Computed properties of MgV2S4 (C2/m)

This crystal was built from MgV2Se4 (C2/m) by replacing Se by S.

How was it computed?
r2SCAN: meta-GGA DFT, gave the structure
HSE06: hybrid DFT, relaxed for itself
PBEsol: plane-wave DFT, relaxed for itself
SevenNet-l3i5: machine-learned potential, relaxed for itself

Computing times, on virtual CPUs of a shared AMD EPYC server
Method | k-points | One run
r2SCAN | 11×7×11 | 2 min on 1 CPU
PBEsol | 11×7×11 | 69 s on 1 CPU
HISS | 10×7×10 | 63 s on 8 CPUs
HSE06 | 10×7×10 | 56 s on 8 CPUs
SevenNet-l3i5 | n/a | under 1 s on 1 CPU
PBEsol+DMFT (w2dynamics) | 10×6×10 | not given
One run is the wall time to compute the 7-atom cell from scratch, at fixed geometry with those k-points, plus any analysis of its bands, orbitals and charges, which differs between methods. DMFT's k-points and times are for primitive cells, which can have fewer atoms, and one run covers its bands and all the iterations of its loop.

The formation energy's elemental references include the S8 molecule. HSE06 tends to make a metal's bands too wide and its moments too large, so a GGA is often nearer to measurement. The density of states is a broadened average over interpolated bands, and can be 20% or more from the value at the Fermi level itself. A review of the runs doubts the band gap, density of states, formation energy and volume per atom from r2SCAN, r2SCAN (second run), HISS and HSE06, as a missing or small moment may come from starting with too little spin, or none.

Where are the atoms?
data_MgV2S4
_symmetry_space_group_name_H-M 'C2/m'
_symmetry_Int_Tables_number 12
_cell_length_a 13.155
_cell_length_b 3.318
_cell_length_c 5.793
_cell_angle_alpha 90
_cell_angle_beta 113.37
_cell_angle_gamma 90
loop_
_atom_site_label
_atom_site_fract_x
_atom_site_fract_y
_atom_site_fract_z
Mg1 0 0 0
V1 0.2561 0 0.3121
S1 0.1198 0 0.4698
S2 0.3522 0 0.0069

What does the calculation predict?
Property | r2SCAN | HSE06 | PBEsol | SevenNet-l3i5
Formation energy (eV/atom) | −1.262 | −1.215 | −1.165 | −1.081
Volume per atom (Å³) | 16.58 | 16.30 | 15.99 | 16.79
Bulk modulus (GPa) | n/a | n/a | 89 | 73
Density of states at E_F (states/eV per atom) | 0.52 | 0.21 | 0.48 | n/a
Shear modulus (GPa) | n/a | n/a | 53 | 38
Debye temperature from elasticity (K) | n/a | n/a | 490 | 419

It has no band gap in r2SCAN, and the states at the Fermi level are mainly V d. It has none in HSE06 either. Dynamical mean-field theory (PBEsol+DMFT in w2dynamics; U = 4.9 eV and J = 0.64 eV on V d; a static U of 3 eV on S p) describes the paramagnet at 600 K. Such results depend on U and J, and some true Mott insulators stay metals. The paramagnet is a metal whose quasiparticles are damped, so its mass enhancement is rough. It has a mass enhancement of 1.8 and unscreened d moments of up to 0.7 μB.

What is known of its stability?
At 0 K, r2SCAN finds no imaginary vibration at the zone centre, though SevenNet-l3i5 finds it unstable, with imaginary vibration in a supercell of 14 atoms (down to 46i cm⁻¹).